Computed properties of CaLi9Co2 (P6/mmm)

CaLi9Co2 was modelled from CaMg9Co2 (P6/mmm; itself made from CaCo2Al9 by substitution) by replacing Mg by Li.

Method
PBEsol: plane-wave DFT (Quantum ESPRESSO), gave the structure
PET-OMat-S: machine-learned potential, relaxed for itself
LDA: plane-wave DFT (VASP), at the PBEsol geometry

Computing times, on virtual CPUs of a shared server
Method | k-points | One run
PBEsol (Quantum ESPRESSO) | 4×4×8 | 3 min on 8 CPUs
LDA (VASP) | 4×4×8 | not given
PET-OMat-S | n/a | under 1 s on 1 CPU
One run is the wall time to compute the 12-atom cell from scratch, at fixed geometry with those k-points, plus any analysis of its bands, orbitals and charges, which differs between methods.

The cell's proportions changed by 45% as it relaxed. A machine-learned potential finds that this structure, once disturbed, distorts and gains at least 42 meV per atom. The density of states is a broadened average over interpolated bands, and can be 20% or more from the value at the Fermi level itself. The spins were started parallel, and another order may lie lower.

Structure
The crystal is hexagonal (P6/mmm). Its primitive cell in POSCAR format:
CaLi9Co2
1.0
7.9273 4.5768 0
-7.9273 4.5768 0
0 0 2.8429
Li Ca Co
9 1 2
Direct
0.5 0 0
0.5 0.5 0
0 0.5 0
0.1962 0.3925 0.5
0.8038 0.1962 0.5
0.3925 0.1962 0.5
0.6075 0.8038 0.5
0.1962 0.8038 0.5
0.8038 0.6075 0.5
0 0 0
0.3333 0.6667 0
0.6667 0.3333 0

Properties
Property | PBEsol | PET-OMat-S | LDA
Formation energy (eV/atom) | 0.276 | 0.220 | n/a
Spin moment per atom (μB) | 0.24 | n/a | 0.18
Volume per atom (Å³) | 17.19 | 17.68 | n/a
Bulk modulus (GPa) | n/a | 20 | n/a
Density of states within 0.4 eV of E_F (states/eV per atom) | 0.73 | n/a | 0.81

It has no band gap in PBEsol.

Stability
At 0 K, PET-OMat-S finds it unstable, with imaginary vibration in a supercell of 48 atoms (down to 136i cm⁻¹). In PBEsol it is unstable against its elements.